Relaxed structures: MoNi7

In MoNi7, every Mo atom was replaced by Nb or Re. Each began in the structure of MoNi7, and the atoms and the lattice relaxed within its symmetry.

MoNi7 (Fm-3m), spin-polarized, relaxed in LDA (VASP) (doubtful):
{"group": "Fm-3m", "cell": {"a": 6.982}, "sites": [["Mo", "4a", 0, 0, 0], ["Ni", "4b", 0, 0, 0.5], ["Ni", "24d", 0, 0.25, 0.25]]}

MoNi7 (Fm-3m), spin-polarized, relaxed in MS-PBEl (VASP) (doubtful):
{"group": "Fm-3m", "cell": {"a": 7.074}, "sites": [["Mo", "4a", 0, 0, 0], ["Ni", "4b", 0, 0, 0.5], ["Ni", "24d", 0, 0.25, 0.25]]}

NbNi7 (Fm-3m), spin-polarized, relaxed in LDA (VASP) (doubtful):
{"group": "Fm-3m", "cell": {"a": 7.04}, "sites": [["Nb", "4a", 0, 0, 0], ["Ni", "4b", 0, 0, 0.5], ["Ni", "24d", 0, 0.25, 0.25]]}

NbNi7 (Fm-3m), spin-polarized, relaxed in MS-PBEl (VASP) (doubtful):
{"group": "Fm-3m", "cell": {"a": 7.123}, "sites": [["Nb", "4a", 0, 0, 0], ["Ni", "4b", 0, 0, 0.5], ["Ni", "24d", 0, 0.25, 0.25]]}

ReNi7 (Fm-3m), spin-polarized, relaxed in LDA (VASP) (doubtful):
{"group": "Fm-3m", "cell": {"a": 6.974}, "sites": [["Ni", "4b", 0, 0, 0.5], ["Ni", "24d", 0, 0.25, 0.25], ["Re", "4a", 0, 0, 0]]}

ReNi7 (Fm-3m), spin-polarized, relaxed in r2SCAN (VASP) (doubtful):
{"group": "Fm-3m", "cell": {"a": 7.07}, "sites": [["Ni", "4b", 0, 0, 0.5], ["Ni", "24d", 0, 0.25, 0.25], ["Re", "4a", 0, 0, 0]]}

ReNi7 (Fm-3m), spin-polarized, relaxed in MS-PBEl (VASP) (doubtful):
{"group": "Fm-3m", "cell": {"a": 7.054}, "sites": [["Ni", "4b", 0, 0, 0.5], ["Ni", "24d", 0, 0.25, 0.25], ["Re", "4a", 0, 0, 0]]}
